Relaxed structures: Ga2TeS

Biaxial strain was applied to Ga2TeS in the (0001) plane. Positive strain is tensile. The atoms and the rest of the lattice relaxed, so that the only stress is the imposed one.

Ga2TeS (P63mc), relaxed in r2SCAN+D4 (VASP):
{"group": "P6_3mc", "cell": {"a": 3.845, "c": 16.235}, "sites": [["Ga", "2b", "1/3", "2/3", 0.1691], ["Ga", "2b", "1/3", "2/3", 0.3187], ["S", "2b", "1/3", "2/3", 0.6103], ["Te", "2b", "1/3", "2/3", 0.9019]]}

Ga2TeS (P63mc), relaxed in PBEsol+D3(BJ) (SIESTA):
{"group": "P6_3mc", "cell": {"a": 3.818, "c": 15.674}, "sites": [["Ga", "2b", "1/3", "2/3", 0.1665], ["Ga", "2b", "1/3", "2/3", 0.3211], ["S", "2b", "1/3", "2/3", 0.6028], ["Te", "2b", "1/3", "2/3", 0.9097]]}

Ga2TeS (P63mc), +0.8% biaxial strain in the (0001) plane, relaxed in HSE06+D3 (VASP):
{"group": "P6_3mc", "cell": {"a": 3.876, "c": 16.666}, "sites": [["Ga", "2b", "1/3", "2/3", 0.1704], ["Ga", "2b", "1/3", "2/3", 0.3175], ["S", "2b", "1/3", "2/3", 0.6141], ["Te", "2b", "1/3", "2/3", 0.8979]]}

Ga2TeS (P63mc), +0.8% biaxial strain in the (0001) plane, relaxed in rVV10 (our DFT code):
{"group": "P6_3mc", "cell": {"a": 3.961, "c": 16.084}, "sites": [["Ga", "2b", "1/3", "2/3", 0.1667], ["Ga", "2b", "1/3", "2/3", 0.3209], ["S", "2b", "1/3", "2/3", 0.6074], ["Te", "2b", "1/3", "2/3", 0.9051]]}

Ga2TeS (P63mc), +0.8% biaxial strain in the (0001) plane, relaxed in r2SCAN+D3(BJ) (our DFT code):
{"group": "P6_3mc", "cell": {"a": 3.871, "c": 16.146}, "sites": [["Ga", "2b", "1/3", "2/3", 0.1687], ["Ga", "2b", "1/3", "2/3", 0.3191], ["S", "2b", "1/3", "2/3", 0.6105], ["Te", "2b", "1/3", "2/3", 0.9018]]}

Ga2TeS (P63mc), +0.8% biaxial strain in the (0001) plane, relaxed in LDA (GPAW):
{"group": "P6_3mc", "cell": {"a": 3.833, "c": 15.724}, "sites": [["Ga", "2b", "1/3", "2/3", 0.1673], ["Ga", "2b", "1/3", "2/3", 0.3207], ["S", "2b", "1/3", "2/3", 0.6062], ["Te", "2b", "1/3", "2/3", 0.9059]]}

Ga2TeS (P63mc), +0.8% biaxial strain in the (0001) plane, relaxed in r2SCAN+D4 (VASP):
{"group": "P6_3mc", "cell": {"a": 3.876, "c": 16.191}, "sites": [["Ga", "2b", "1/3", "2/3", 0.1688], ["Ga", "2b", "1/3", "2/3", 0.3189], ["S", "2b", "1/3", "2/3", 0.6108], ["Te", "2b", "1/3", "2/3", 0.9014]]}

Ga2TeS (P63mc), +0.8% biaxial strain in the (0001) plane, relaxed in PBEsol+D3(BJ) (SIESTA):
{"group": "P6_3mc", "cell": {"a": 3.848, "c": 15.603}, "sites": [["Ga", "2b", "1/3", "2/3", 0.166], ["Ga", "2b", "1/3", "2/3", 0.3215], ["S", "2b", "1/3", "2/3", 0.6031], ["Te", "2b", "1/3", "2/3", 0.9094]]}

Ga2TeS (P63mc), +1.6% biaxial strain in the (0001) plane, relaxed in HSE06+D3 (VASP):
{"group": "P6_3mc", "cell": {"a": 3.906, "c": 16.565}, "sites": [["Ga", "2b", "1/3", "2/3", 0.1699], ["Ga", "2b", "1/3", "2/3", 0.318], ["S", "2b", "1/3", "2/3", 0.6142], ["Te", "2b", "1/3", "2/3", 0.8979]]}

Ga2TeS (P63mc), +1.6% biaxial strain in the (0001) plane, relaxed in rVV10 (our DFT code):
{"group": "P6_3mc", "cell": {"a": 3.993, "c": 16.001}, "sites": [["Ga", "2b", "1/3", "2/3", 0.1661], ["Ga", "2b", "1/3", "2/3", 0.3213], ["S", "2b", "1/3", "2/3", 0.6076], ["Te", "2b", "1/3", "2/3", 0.905]]}

Ga2TeS (P63mc), +1.6% biaxial strain in the (0001) plane, relaxed in r2SCAN+D3(BJ) (our DFT code):
{"group": "P6_3mc", "cell": {"a": 3.901, "c": 16.07}, "sites": [["Ga", "2b", "1/3", "2/3", 0.1682], ["Ga", "2b", "1/3", "2/3", 0.3195], ["S", "2b", "1/3", "2/3", 0.6108], ["Te", "2b", "1/3", "2/3", 0.9016]]}

Ga2TeS (P63mc), +1.6% biaxial strain in the (0001) plane, relaxed in LDA (GPAW):
{"group": "P6_3mc", "cell": {"a": 3.863, "c": 15.633}, "sites": [["Ga", "2b", "1/3", "2/3", 0.1667], ["Ga", "2b", "1/3", "2/3", 0.3211], ["S", "2b", "1/3", "2/3", 0.6064], ["Te", "2b", "1/3", "2/3", 0.9058]]}

Ga2TeS (P63mc), +1.6% biaxial strain in the (0001) plane, relaxed in r2SCAN+D4 (VASP):
{"group": "P6_3mc", "cell": {"a": 3.907, "c": 16.122}, "sites": [["Ga", "2b", "1/3", "2/3", 0.1684], ["Ga", "2b", "1/3", "2/3", 0.3192], ["S", "2b", "1/3", "2/3", 0.6112], ["Te", "2b", "1/3", "2/3", 0.9012]]}

Ga2TeS (P63mc), +1.6% biaxial strain in the (0001) plane, relaxed in PBEsol+D3(BJ) (SIESTA):
{"group": "P6_3mc", "cell": {"a": 3.879, "c": 15.526}, "sites": [["Ga", "2b", "1/3", "2/3", 0.1655], ["Ga", "2b", "1/3", "2/3", 0.3219], ["S", "2b", "1/3", "2/3", 0.6034], ["Te", "2b", "1/3", "2/3", 0.9092]]}

Ga2TeS (P63mc), +2.4% biaxial strain in the (0001) plane, relaxed in HSE06+D3 (VASP):
{"group": "P6_3mc", "cell": {"a": 3.937, "c": 16.522}, "sites": [["Ga", "2b", "1/3", "2/3", 0.1696], ["Ga", "2b", "1/3", "2/3", 0.3182], ["S", "2b", "1/3", "2/3", 0.6147], ["Te", "2b", "1/3", "2/3", 0.8974]]}

Ga2TeS (P63mc), +2.4% biaxial strain in the (0001) plane, relaxed in rVV10 (our DFT code):
{"group": "P6_3mc", "cell": {"a": 4.024, "c": 15.918}, "sites": [["Ga", "2b", "1/3", "2/3", 0.1656], ["Ga", "2b", "1/3", "2/3", 0.3217], ["S", "2b", "1/3", "2/3", 0.6079], ["Te", "2b", "1/3", "2/3", 0.9049]]}

Ga2TeS (P63mc), +2.4% biaxial strain in the (0001) plane, relaxed in r2SCAN+D3(BJ) (our DFT code):
{"group": "P6_3mc", "cell": {"a": 3.932, "c": 15.991}, "sites": [["Ga", "2b", "1/3", "2/3", 0.1677], ["Ga", "2b", "1/3", "2/3", 0.3198], ["S", "2b", "1/3", "2/3", 0.611], ["Te", "2b", "1/3", "2/3", 0.9014]]}

Ga2TeS (P63mc), +2.4% biaxial strain in the (0001) plane, relaxed in LDA (GPAW):
{"group": "P6_3mc", "cell": {"a": 3.894, "c": 15.542}, "sites": [["Ga", "2b", "1/3", "2/3", 0.1661], ["Ga", "2b", "1/3", "2/3", 0.3215], ["S", "2b", "1/3", "2/3", 0.6067], ["Te", "2b", "1/3", "2/3", 0.9056]]}

Ga2TeS (P63mc), +2.4% biaxial strain in the (0001) plane, relaxed in r2SCAN+D4 (VASP):
{"group": "P6_3mc", "cell": {"a": 3.937, "c": 15.967}, "sites": [["Ga", "2b", "1/3", "2/3", 0.1674], ["Ga", "2b", "1/3", "2/3", 0.3199], ["S", "2b", "1/3", "2/3", 0.611], ["Te", "2b", "1/3", "2/3", 0.9018]]}

Ga2TeS (P63mc), +2.4% biaxial strain in the (0001) plane, relaxed in PBEsol+D3(BJ) (SIESTA):
{"group": "P6_3mc", "cell": {"a": 3.909, "c": 15.436}, "sites": [["Ga", "2b", "1/3", "2/3", 0.1649], ["Ga", "2b", "1/3", "2/3", 0.3223], ["S", "2b", "1/3", "2/3", 0.6036], ["Te", "2b", "1/3", "2/3", 0.9091]]}

Ga2TeS (P63mc), +2.4% biaxial strain in the (0001) plane, other dimensions held, relaxed in HSE06+D3 (VASP):
{"group": "P6_3mc", "cell": {"a": 3.937, "c": 16.721}, "sites": [["Ga", "2b", "1/3", "2/3", 0.1706], ["Ga", "2b", "1/3", "2/3", 0.3174], ["S", "2b", "1/3", "2/3", 0.6162], ["Te", "2b", "1/3", "2/3", 0.8958]]}

Ga2TeS (P63mc), +2.4% biaxial strain in the (0001) plane, other dimensions held, relaxed in rVV10 (our DFT code):
{"group": "P6_3mc", "cell": {"a": 4.024, "c": 16.166}, "sites": [["Ga", "2b", "1/3", "2/3", 0.1666], ["Ga", "2b", "1/3", "2/3", 0.3208], ["S", "2b", "1/3", "2/3", 0.6094], ["Te", "2b", "1/3", "2/3", 0.9031]]}

Ga2TeS (P63mc), +2.4% biaxial strain in the (0001) plane, other dimensions held, relaxed in r2SCAN+D3(BJ) (our DFT code):
{"group": "P6_3mc", "cell": {"a": 3.932, "c": 16.221}, "sites": [["Ga", "2b", "1/3", "2/3", 0.1688], ["Ga", "2b", "1/3", "2/3", 0.319], ["S", "2b", "1/3", "2/3", 0.6126], ["Te", "2b", "1/3", "2/3", 0.8997]]}

Ga2TeS (P63mc), +2.4% biaxial strain in the (0001) plane, other dimensions held, relaxed in LDA (GPAW):
{"group": "P6_3mc", "cell": {"a": 3.894, "c": 15.819}, "sites": [["Ga", "2b", "1/3", "2/3", 0.1674], ["Ga", "2b", "1/3", "2/3", 0.3204], ["S", "2b", "1/3", "2/3", 0.6088], ["Te", "2b", "1/3", "2/3", 0.9034]]}

Ga2TeS (P63mc), +2.4% biaxial strain in the (0001) plane, other dimensions held, relaxed in r2SCAN+D4 (VASP):
{"group": "P6_3mc", "cell": {"a": 3.937, "c": 16.235}, "sites": [["Ga", "2b", "1/3", "2/3", 0.1688], ["Ga", "2b", "1/3", "2/3", 0.3189], ["S", "2b", "1/3", "2/3", 0.6127], ["Te", "2b", "1/3", "2/3", 0.8995]]}

Ga2TeS (P63mc), +2.4% biaxial strain in the (0001) plane, other dimensions held, relaxed in PBEsol+D3(BJ) (SIESTA):
{"group": "P6_3mc", "cell": {"a": 3.909, "c": 15.674}, "sites": [["Ga", "2b", "1/3", "2/3", 0.166], ["Ga", "2b", "1/3", "2/3", 0.3215], ["S", "2b", "1/3", "2/3", 0.6051], ["Te", "2b", "1/3", "2/3", 0.9073]]}
